Relaxed structures: AuCu5Ga2

One point defect at a time was put into AuCu5Ga2: Ga-on-Cu antisite (next to 8 Cu and 4 Ga); Cu-on-Ga antisite. The perfect cell has 32 atoms. Its lattice was held, and the atoms relaxed.

A neutral Ga-on-Cu antisite (next to 8 Cu and 4 Ga) in AuCu5Ga2 (I4/mmm), 32-atom cell, relaxed in r2SCAN:
{"group": "I4/mmm", "cell": {"a": 7.579, "c": 14.554}, "sites": [["Au", "4c", 0, 0.5, 0], ["Au", "4e", 0, 0, 0.2509], ["Cu", "2b", 0, 0, 0.5], ["Cu", "4d", 0, 0.5, 0.25], ["Cu", "16n", 0, 0.2506, 0.1252], ["Cu", "16n", 0, 0.2515, 0.3742], ["Ga", "2a", 0, 0, 0], ["Ga", "8f", 0.25, 0.25, 0.25], ["Ga", "8h", 0.242, 0.242, 0.5]]}

A neutral Ga-on-Cu antisite (next to 8 Cu and 4 Ga) in AuCu5Ga2 (I4/mmm), 32-atom cell, relaxed in PBEsol:
{"group": "I4/mmm", "cell": {"a": 7.543, "c": 14.504}, "sites": [["Au", "4c", 0, 0.5, 0], ["Au", "4e", 0, 0, 0.2502], ["Cu", "2b", 0, 0, 0.5], ["Cu", "4d", 0, 0.5, 0.25], ["Cu", "16n", 0, 0.251, 0.1251], ["Cu", "16n", 0, 0.2512, 0.374], ["Ga", "2a", 0, 0, 0], ["Ga", "8f", 0.25, 0.25, 0.25], ["Ga", "8h", 0.2415, 0.2415, 0.5]]}

A neutral Cu-on-Ga antisite in AuCu5Ga2 (I4/mmm), 32-atom cell, relaxed in r2SCAN:
{"group": "Fmmm", "cell": {"a": 10.719, "b": 10.719, "c": 14.554}, "sites": [["Au", "8c", 0, 0.25, 0.25], ["Au", "8g", 0.2472, 0, 0], ["Cu", "4a", 0, 0, 0], ["Cu", "8d", 0.25, 0, 0.25], ["Cu", "8h", 0, 0.2495, 0], ["Cu", "32p", 0.1243, 0.1251, 0.1239], ["Cu", "32p", 0.1246, 0.1239, 0.3749], ["Ga", "4b", 0, 0, 0.5], ["Ga", "8e", 0.25, 0.25, 0], ["Ga", "8f", 0.25, 0.25, 0.25], ["Ga", "8i", 0, 0, 0.2474]]}

A neutral Cu-on-Ga antisite in AuCu5Ga2 (I4/mmm), 32-atom cell, relaxed in PBEsol:
{"group": "Fmmm", "cell": {"a": 10.667, "b": 10.667, "c": 14.504}, "sites": [["Au", "8c", 0, 0.25, 0.25], ["Au", "8g", 0.2474, 0, 0], ["Cu", "4a", 0, 0, 0], ["Cu", "8d", 0.25, 0, 0.25], ["Cu", "8h", 0, 0.2491, 0], ["Cu", "32p", 0.1242, 0.1249, 0.1239], ["Cu", "32p", 0.1247, 0.124, 0.3749], ["Ga", "4b", 0, 0, 0.5], ["Ga", "8e", 0.25, 0.25, 0], ["Ga", "8f", 0.25, 0.25, 0.25], ["Ga", "8i", 0, 0, 0.2478]]}
